Orthorhombic Ag2SiSTe2 from first principles

Ag2SiSTe2 was derived from Ag2GeSTe2 (Cmc21) by replacing Ge by Si.

Method
VASP relaxed the cell in HSE06, with PBE PAW potentials (Si, S, Ag, Te_GW), a 500 eV cutoff, Gaussian smearing of 0.02 eV, 25% exact exchange screened at 0.2 1/Å, and energies, forces and stresses corrected to twice the k-points along each axis by r2SCAN's change. A copy was also relaxed with r2SCAN (VASP) and the machine-learned potential PET-OMat-S.

Computing times, on virtual CPUs of a shared AMD EPYC server
Method | k-points | One run
HSE06 (VASP) | 2×2×2 | 4 min on 12 CPUs
r2SCAN (VASP) | 4×4×4 | 4.3 min on 4 CPUs
SCAN (VASP) | 4×4×4 | 15 min on 1 CPU
MS-B86bl (VASP) | 4×4×4 | 7.2 min on 2 CPUs
B3LYP (VASP) | 3×3×2 | 4.9 min on 16 CPUs
G0W0@r2SCAN (VASP) | 2×2×2 | 32 min on 16 CPUs
evGW@r2SCAN (VASP) | 2×2×2 | 41 min on 16 CPUs
PET-OMat-S | n/a | under 1 s on 1 CPU
One run is the wall time to compute the 12-atom cell from scratch, at fixed geometry with those k-points, plus any analysis of its bands, orbitals and charges, which differs between methods. Semilocal runs correct the energies, forces and stresses of HSE06 (VASP) for a coarse k-mesh, and a single run's time leaves them out.

Spin-orbit coupling is left out of the properties listed below, though the crystal holds Te. The formation energy's elemental references include the S8 molecule. The HSE06 k-mesh is coarse, which can put its gap about 0.1 eV off.

Structure
The crystal is orthorhombic (Cmc21). Its primitive cell in extended XYZ format, in Å:
12
Lattice="6.6181 -3.7109 0 6.6181 3.7109 0 0 0 6.6214" pbc="T T T"
S 6.618 0.951 1.015
S 6.618 -0.951 4.326
Si 6.618 1.008 3.319
Si 6.618 -1.008 0.008
Ag 8.466 2.529 0.035
Ag 4.77 -2.529 3.346
Ag 4.77 2.529 0.035
Ag 8.466 -2.529 3.346
Te 8.695 2.179 3.922
Te 4.541 -2.179 0.611
Te 4.541 2.179 3.922
Te 8.695 -2.179 0.611

Stability
At 0 K, PET-OMat-S finds no imaginary vibration in a supercell of 24 atoms.

Properties
Band gap (eV): HSE06 gives 1.38, r2SCAN gives 0.82
Formation energy (eV/atom): HSE06 gives −0.224, r2SCAN gives −0.181, PET-OMat-S gives −0.142
Volume per atom (Å³): HSE06 gives 27.10, r2SCAN gives 26.87, PET-OMat-S gives 27.53
Bulk modulus (GPa): PET-OMat-S gives 40

In HSE06 the gap is indirect. evGW@r2SCAN tends to overestimate gaps. The self-consistent evGW@r2SCAN in the program VASP gives a band gap of 1.60 eV. PBEsol in the program VASP disagrees on the band gap, giving 0.34 eV.